Relaxed structures: Be5Zr

In Be5Zr, every Zr atom was replaced by Sc, Ti or Hf. Each began in the structure of Be5Zr, and the atoms and the lattice relaxed within its symmetry.

Be5Zr (P6/mmm), relaxed in r2SCAN (VASP):
{"group": "P6/mmm", "cell": {"a": 4.564, "c": 3.462}, "sites": [["Be", "2c", "1/3", "2/3", 0], ["Be", "3g", 0, 0.5, 0.5], ["Zr", "1a", 0, 0, 0]]}

Be5Zr (P6/mmm), relaxed in LDA (GPAW):
{"group": "P6/mmm", "cell": {"a": 4.496, "c": 3.41}, "sites": [["Be", "2c", "1/3", "2/3", 0], ["Be", "3g", 0, 0.5, 0.5], ["Zr", "1a", 0, 0, 0]]}

Be5Zr (P6/mmm), relaxed in MS2 (VASP):
{"group": "P6/mmm", "cell": {"a": 4.542, "c": 3.446}, "sites": [["Be", "2c", "1/3", "2/3", 0], ["Be", "3g", 0, 0.5, 0.5], ["Zr", "1a", 0, 0, 0]]}

Be5Zr (P6/mmm), relaxed in rMS-RPBEl (VASP):
{"group": "P6/mmm", "cell": {"a": 4.587, "c": 3.488}, "sites": [["Be", "2c", "1/3", "2/3", 0], ["Be", "3g", 0, 0.5, 0.5], ["Zr", "1a", 0, 0, 0]]}

Be5Zr (P6/mmm), relaxed in HSE06 (VASP):
{"group": "P6/mmm", "cell": {"a": 4.546, "c": 3.454}, "sites": [["Be", "2c", "1/3", "2/3", 0], ["Be", "3g", 0, 0.5, 0.5], ["Zr", "1a", 0, 0, 0]]}

Be5Sc (P6/mmm), relaxed in r2SCAN (VASP):
{"group": "P6/mmm", "cell": {"a": 4.537, "c": 3.513}, "sites": [["Be", "2c", "1/3", "2/3", 0], ["Be", "3g", 0, 0.5, 0.5], ["Sc", "1a", 0, 0, 0]]}

Be5Sc (P6/mmm), relaxed in LDA (GPAW):
{"group": "P6/mmm", "cell": {"a": 4.452, "c": 3.467}, "sites": [["Be", "2c", "1/3", "2/3", 0], ["Be", "3g", 0, 0.5, 0.5], ["Sc", "1a", 0, 0, 0]]}

Be5Sc (P6/mmm), relaxed in MS2 (VASP):
{"group": "P6/mmm", "cell": {"a": 4.508, "c": 3.508}, "sites": [["Be", "2c", "1/3", "2/3", 0], ["Be", "3g", 0, 0.5, 0.5], ["Sc", "1a", 0, 0, 0]]}

Be5Sc (P6/mmm), relaxed in rMS-RPBEl (VASP):
{"group": "P6/mmm", "cell": {"a": 4.571, "c": 3.55}, "sites": [["Be", "2c", "1/3", "2/3", 0], ["Be", "3g", 0, 0.5, 0.5], ["Sc", "1a", 0, 0, 0]]}

Be5Ti (P6/mmm), relaxed in PBEsol (VASP):
{"group": "P6/mmm", "cell": {"a": 4.35, "c": 3.397}, "sites": [["Be", "2c", "1/3", "2/3", 0], ["Be", "3g", 0, 0.5, 0.5], ["Ti", "1a", 0, 0, 0]]}

Be5Ti (P6/mmm), relaxed in LDA (GPAW):
{"group": "P6/mmm", "cell": {"a": 4.307, "c": 3.363}, "sites": [["Be", "2c", "1/3", "2/3", 0], ["Be", "3g", 0, 0.5, 0.5], ["Ti", "1a", 0, 0, 0]]}

Be5Ti (P6/mmm), relaxed in MS2 (VASP):
{"group": "P6/mmm", "cell": {"a": 4.352, "c": 3.398}, "sites": [["Be", "2c", "1/3", "2/3", 0], ["Be", "3g", 0, 0.5, 0.5], ["Ti", "1a", 0, 0, 0]]}

Be5Ti (P6/mmm), relaxed in rMS-RPBEl (VASP):
{"group": "P6/mmm", "cell": {"a": 4.405, "c": 3.44}, "sites": [["Be", "2c", "1/3", "2/3", 0], ["Be", "3g", 0, 0.5, 0.5], ["Ti", "1a", 0, 0, 0]]}

Be5Ti (P6/mmm), relaxed in HSE06 (VASP):
{"group": "P6/mmm", "cell": {"a": 4.353, "c": 3.389}, "sites": [["Be", "2c", "1/3", "2/3", 0], ["Be", "3g", 0, 0.5, 0.5], ["Ti", "1a", 0, 0, 0]]}

Be5Hf (P6/mmm), relaxed in r2SCAN (VASP):
{"group": "P6/mmm", "cell": {"a": 4.516, "c": 3.437}, "sites": [["Be", "2c", "1/3", "2/3", 0], ["Be", "3g", 0, 0.5, 0.5], ["Hf", "1a", 0, 0, 0]]}

Be5Hf (P6/mmm), relaxed in LDA (GPAW):
{"group": "P6/mmm", "cell": {"a": 4.459, "c": 3.39}, "sites": [["Be", "2c", "1/3", "2/3", 0], ["Be", "3g", 0, 0.5, 0.5], ["Hf", "1a", 0, 0, 0]]}

Be5Hf (P6/mmm), relaxed in MS2 (VASP):
{"group": "P6/mmm", "cell": {"a": 4.491, "c": 3.421}, "sites": [["Be", "2c", "1/3", "2/3", 0], ["Be", "3g", 0, 0.5, 0.5], ["Hf", "1a", 0, 0, 0]]}

Be5Hf (P6/mmm), relaxed in rMS-RPBEl (VASP):
{"group": "P6/mmm", "cell": {"a": 4.541, "c": 3.465}, "sites": [["Be", "2c", "1/3", "2/3", 0], ["Be", "3g", 0, 0.5, 0.5], ["Hf", "1a", 0, 0, 0]]}

Be5Ti (P6/mmm), held on the lattice of Be5Zr, relaxed in r2SCAN (VASP):
{"group": "P6/mmm", "cell": {"a": 4.564, "c": 3.462}, "sites": [["Be", "2c", "1/3", "2/3", 0], ["Be", "3g", 0, 0.5, 0.5], ["Ti", "1a", 0, 0, 0]]}

Be5Ti (P6/mmm), held on the lattice of Be5Zr, relaxed in PBEsol (VASP):
{"group": "P6/mmm", "cell": {"a": 4.538, "c": 3.444}, "sites": [["Be", "2c", "1/3", "2/3", 0], ["Be", "3g", 0, 0.5, 0.5], ["Ti", "1a", 0, 0, 0]]}

Be5Ti (P6/mmm), held on the lattice of Be5Zr, relaxed in LDA (GPAW):
{"group": "P6/mmm", "cell": {"a": 4.496, "c": 3.41}, "sites": [["Be", "2c", "1/3", "2/3", 0], ["Be", "3g", 0, 0.5, 0.5], ["Ti", "1a", 0, 0, 0]]}

Be5Ti (P6/mmm), held on the lattice of Be5Zr, relaxed in MS2 (VASP):
{"group": "P6/mmm", "cell": {"a": 4.542, "c": 3.446}, "sites": [["Be", "2c", "1/3", "2/3", 0], ["Be", "3g", 0, 0.5, 0.5], ["Ti", "1a", 0, 0, 0]]}

Be5Ti (P6/mmm), held on the lattice of Be5Zr, relaxed in rMS-RPBEl (VASP):
{"group": "P6/mmm", "cell": {"a": 4.587, "c": 3.488}, "sites": [["Be", "2c", "1/3", "2/3", 0], ["Be", "3g", 0, 0.5, 0.5], ["Ti", "1a", 0, 0, 0]]}
